Relaxed structures: CoAgAl2

Films of CoAgAl2 with (110) faces were cut to different thicknesses. Each has the bulk's composition, and bare surfaces. The in-plane lattice was held at the bulk's, and all atoms relaxed.

The (110) surface of CoAgAl2 (P4mm), 4.5 Å film, spin-polarized, relaxed in PBEsol (GPAW):
8
Lattice="5.5185 0 0 0 4.5234 0 0 0 15.2558" pbc="T T F"
Al 1.344 0 6.378
Al 5.342 2.262 6.378
Ag 2.689 2.262 6.476
Co 4.422 0 6.717
Co 4.422 2.262 8.539
Ag 2.689 0 8.78
Al 5.342 0 8.878
Al 1.344 2.262 8.878

The (110) surface of CoAgAl2 (P4mm), 6.8 Å film, spin-polarized, relaxed in PBEsol (GPAW):
12
Lattice="5.5185 0 0 0 4.5234 0 0 0 17.5116" pbc="T T F"
Al 1.346 0 6.341
Ag 2.696 2.262 6.436
Al 5.304 2.262 6.471
Co 4.371 0 6.692
Ag 2.692 0 8.756
Al 5.39 0 8.756
Al 1.431 2.262 8.756
Co 4.439 2.262 8.756
Co 4.371 0 10.819
Al 5.304 2.262 11.041
Ag 2.696 2.262 11.076
Al 1.346 0 11.17

The (110) surface of CoAgAl2 (P4mm), 9.0 Å film, spin-polarized, relaxed in PBEsol (GPAW):
16
Lattice="5.5185 0 0 0 4.5234 0 0 0 19.7675" pbc="T T F"
Ag 2.705 2.262 6.347
Al 5.3 2.262 6.349
Al 1.346 0 6.463
Co 4.366 0 6.773
Al 1.408 2.262 8.591
Co 4.423 2.262 8.612
Ag 2.706 0 8.877
Al 5.338 0 8.914
Ag 2.706 2.262 10.89
Al 5.338 2.262 10.854
Al 1.408 0 11.176
Co 4.423 0 11.156
Co 4.366 2.262 12.994
Al 1.346 2.262 13.304
Ag 2.705 0 13.42
Al 5.3 0 13.418
